Relaxed structures: Cu2CdGeTe4

In Cu2CdGeTe4, every Cu atom was replaced by Li or Au. Each began in the structure of Cu2CdGeTe4, and the atoms and the lattice relaxed within its symmetry.

Cu2CdGeTe4 (I-42m), relaxed in r2SCAN (VASP):
{"group": "I-42m", "cell": {"a": 6.184, "c": 12.0}, "sites": [["Cd", "2a", 0, 0, 0], ["Cu", "4d", 0, 0.5, 0.25], ["Ge", "2b", 0, 0, 0.5], ["Te", "8i", 0.2356, 0.2356, 0.6376]]}

Cu2CdGeTe4 (I-42m), relaxed in GAM (VASP):
{"group": "I-42m", "cell": {"a": 6.388, "c": 12.4}, "sites": [["Cd", "2a", 0, 0, 0], ["Cu", "4d", 0, 0.5, 0.25], ["Ge", "2b", 0, 0, 0.5], ["Te", "8i", 0.233, 0.233, 0.635]]}

Li2CdGeTe4 (I-42m), relaxed in PBEsol (Quantum ESPRESSO):
{"group": "I-42m", "cell": {"a": 6.231, "c": 12.447}, "sites": [["Cd", "2a", 0, 0, 0], ["Ge", "2b", 0, 0, 0.5], ["Li", "4d", 0, 0.5, 0.25], ["Te", "8i", 0.2333, 0.2333, 0.6285]]}

Li2CdGeTe4 (I-42m), relaxed in GAM (VASP):
{"group": "I-42m", "cell": {"a": 6.465, "c": 12.967}, "sites": [["Cd", "2a", 0, 0, 0], ["Ge", "2b", 0, 0, 0.5], ["Li", "4d", 0, 0.5, 0.25], ["Te", "8i", 0.229, 0.229, 0.6253]]}

Au2CdGeTe4 (I-42m), relaxed in PBEsol (Quantum ESPRESSO):
{"group": "I-42m", "cell": {"a": 6.339, "c": 12.405}, "sites": [["Au", "4d", 0, 0.5, 0.25], ["Cd", "2a", 0, 0, 0], ["Ge", "2b", 0, 0, 0.5], ["Te", "8i", 0.2373, 0.2373, 0.6288]]}

Au2CdGeTe4 (I-42m), relaxed in GAM (VASP):
{"group": "I-42m", "cell": {"a": 6.557, "c": 12.902}, "sites": [["Au", "4d", 0, 0.5, 0.25], ["Cd", "2a", 0, 0, 0], ["Ge", "2b", 0, 0, 0.5], ["Te", "8i", 0.232, 0.232, 0.6267]]}
